NaBa4CrO6 (Cmcm)

The starting structure is that of Ba4AgAuO6 (Cmcm), with Ag replaced by Cr, and Au replaced by Na.

VASP relaxed the atoms and the lattice in PBE+U, with PBE PAW potentials (O, Na_pv, Cr_pv, Ba_sv_GW), a 520 eV cutoff, Gaussian smearing of 0.05 eV, U = 3.7 eV on Cr d and 4×4×2 k-points along the computed cell's own vectors. r2SCAN was run once at that geometry, with no U, from the same starting spins. Its potential for Cr has the 3p shell in the core. The spins are collinear and spin–orbit coupling is left out, so no moment has an orbital part. An atom's moment is the part within a sphere round it, so the atoms' moments needn't add up to the cell's. In a test, such moments on V to Ni lay typically 0.2 to 0.4 μB from measured ordered moments. In a test, a search of spin orders like the one below ended with antiparallel spins for three in four known antiferromagnets, and with parallel ones for seven in eight ferromagnets.

Computing times, on virtual CPUs of a shared server
Method | k-points | Work | Runs | Total CPU time
PBE+U (VASP) | 4×4×2 | 1 cell of 24 atoms, relaxed | 4 | 3.6 h
r2SCAN (VASP) | 4×4×2 | 1 cell of 24 atoms, fixed geometry | 1 | 2 h
A total includes any relaxation, mostly from another method's geometry, and further runs for band edges, spin states, other properties or references, whose cells and meshes can differ.

The PBE+U formation energy is against the pure elements, each relaxed by the same method but with no U on Cr. It includes the fitted corrections of Wang et al. (2021) that the Materials Project uses: −0.687 eV for each O and −1.999 eV for each Cr. In a test on known compounds, such values lay typically 0.05 eV per atom from measured enthalpies, and over 0.18 in one case of ten. It doesn't show whether the crystal is stable against other compounds.

The crystal is orthorhombic (Cmcm). Its 24-atom cell in extended XYZ format, in Å:
24
Lattice="6.9827 -2.8338 0 6.9827 2.8338 0 0 0 11.4827" pbc="T T T"
O 8.922 0.518 2.871
O 11.593 0 5.741
O 5.043 0.518 2.871
O 6.983 -1.146 4.307
O 11.593 0 0
O 2.372 0 0
O 8.922 -0.518 8.612
O 5.043 -0.518 8.612
O 6.983 -1.146 1.435
O 2.372 0 5.741
O 6.983 1.146 7.176
O 6.983 1.146 10.048
Na 0 0 0
Na 0 0 5.741
Cr 6.983 0.009 2.871
Cr 6.983 -0.009 8.612
Ba 11.838 -0.302 8.612
Ba 4.893 0 5.741
Ba 2.127 0.302 2.871
Ba 2.127 -0.302 8.612
Ba 11.838 0.302 2.871
Ba 9.073 0 0
Ba 9.073 0 5.741
Ba 4.893 0 0

Spin moments in μB, in the same order of atoms:
PBE+U: 0.00 0.00 0.00 −0.02 0.00 0.00 0.00 0.00 −0.02 0.00 −0.02 −0.02 0.00 0.00 2.84 2.84 0.00 0.00 0.00 0.00 0.00 0.00 0.00 0.00
r2SCAN: 0.02 0.00 0.02 0.00 0.00 0.00 0.02 0.02 0.00 0.00 0.00 0.00 0.00 0.00 2.69 2.69 0.01 0.00 0.01 0.01 0.01 0.00 0.00 0.00

Property | Method and value
Net spin moment of the 24-atom cell | PBE+U gives 6.00 μB, r2SCAN gives 6.00 μB
Formation energy | PBE+U gives −2.552 eV/atom
Volume | PBE+U gives 18.93 Å³ per atom

In PBE+U the state given has parallel spins, and a gap at the computed k-points. Its spins started with sizes of 4 μB on Cr. The crystal was first relaxed from a start with parallel spins, and one other pattern of signs was then tried at that geometry. The first state is the one given. The other had antiparallel spins that cancel, and lay within 1 meV per atom of Cr of it, above or below. So small a difference leaves the true order open. The relaxation kept the symmetry of the atoms and their starting spins. Any distortions of under 0.02 Å were then averaged out.